Orthorhombic Hf6Mn3NiIr2 from first principles

Hf6Mn3NiIr2 was derived from Hf2MnIr (Fm-3m) by replacing 33.3% of the Ir by Ni in an ordered pattern.

Structure relaxed by r2SCAN in our DFT code. Also run on that structure: LDA (VASP). Relaxed separately: PBEsol (our DFT code) and the machine-learned potential MACE-MPA-0.

Computing times, on virtual CPUs of a shared AMD EPYC server
Method | k-points | One run
r2SCAN (our DFT code) | 8×8×8 | 3 min on 12 CPUs
PBEsol (our DFT code) | 8×8×8 | 2.1 min on 4 CPUs
LDA (VASP) | 8×8×8 | not given
mBEEF (VASP) | 8×8×8 | not given
r2SCAN+rVV10 (our DFT code) | 8×8×8 | 2.1 min on 4 CPUs
MACE-MPA-0 | n/a | under 1 s on 1 CPU
One run is the wall time to compute the 12-atom cell from scratch, at fixed geometry with those k-points, plus any analysis of its bands, orbitals and charges, which differs between methods.

r2SCAN tends to overstate a metal's moments. The formation energy's elemental references include antiferromagnetic fcc Mn. The density of states is a broadened average over interpolated bands, and can be 20% or more from the value at the Fermi level itself. The spins were started parallel, and another order may lie lower.

The crystal is orthorhombic, Immm (No. 71), with a = 4.515 Å, b = 6.367 Å, c = 13.548 Å. Its sites are Mn 2a (0, 0, 0), 4i (0, 0, 0.3327); Hf 4h (0, 0.246, 1/2), 8l (0, 0.252, 0.1651); Ni 2d (0, 1/2, 0); Ir 4j (1/2, 0, 0.1665).

Formation energy (eV/atom): r2SCAN gives −0.474, PBEsol gives −0.498, MACE-MPA-0 gives −0.527
Spin moment per atom (μB): r2SCAN gives 0.12, PBEsol gives 0.03, LDA gives 0.00
Volume per atom (Å³): r2SCAN gives 16.23, PBEsol gives 15.84, MACE-MPA-0 gives 16.45
Bulk modulus (GPa): PBEsol gives 194, MACE-MPA-0 gives 162
Density of states within 0.4 eV of E_F (states/eV per atom): r2SCAN gives 0.38, PBEsol gives 0.57, LDA gives 0.61
Shear modulus (GPa): PBEsol gives 79, MACE-MPA-0 gives 69
Debye temperature from elasticity (K): PBEsol gives 309, MACE-MPA-0 gives 289

It has no band gap in r2SCAN.

At 0 K, r2SCAN finds no imaginary vibration at the zone centre.